Trigonal CrMoCN from first principles

This crystal was built from TiMoCN (R3m; itself made from NbN by substitution) by replacing Ti by Zr, then replacing Zr by Cr.

Method
The geometry is from PBE (Quantum ESPRESSO, 45 Ry cutoff) under symmetry constraints. Values from the machine-learned potential PET-OMat-S follow a separate relaxation.

Computing times, on virtual CPUs of a shared server
Method | k-points | One run
PBE (Quantum ESPRESSO) | 14×14×14 | 1.9 min on 6 CPUs
SCAN (VASP) | 14×14×14 | not given
PET-OMat-S | n/a | under 1 s on 1 CPU
One run is the wall time to compute the 4-atom cell from scratch, at fixed geometry with those k-points, plus any analysis of its bands, orbitals and charges, which differs between methods.

A machine-learned potential finds that this structure, once disturbed, distorts and gains at least 139 meV per atom. The density of states is a broadened average over interpolated bands, and can be 20% or more from the value at the Fermi level itself. The formation energy's elemental references include diamond-cubic C. The Fermi velocity is from interpolated bands, which at times puts it 10 to 20% too low. Bulk CrMoCN was computed with parallel spins. At its relaxed geometry under PBE, the lower of two antiparallel starts ends about 30 meV per magnetic atom higher, and no other order was tried.

Structure
{"space_group": "R3m (No. 160, hexagonal axes)", "abc_angstrom": [3.031, 3.031, 14.557], "angles": [90, 90, 120], "sites": [["C", "3a", 0, 0, 0.0101], ["N", "3a", 0, 0, 0.5017], ["Cr", "3a", 0, 0, 0.7336], ["Mo", "3a", 0, 0, 0.2546]]}

Properties
Formation energy (eV/atom): PBE gives −0.118, PET-OMat-S gives −0.141
Spin moment per atom (μB): PBE gives 0.31
Volume per atom (Å³): PBE gives 9.65, PET-OMat-S gives 9.60
Density of states at E_F (states/eV per atom): PBE gives 0.39
Mean Fermi velocity (10⁵ m/s): PBE gives 3.5

It has no band gap in PBE, and the states at the Fermi level are mainly Mo d and Cr d.

Stability
At 0 K, PET-OMat-S finds it unstable against strain.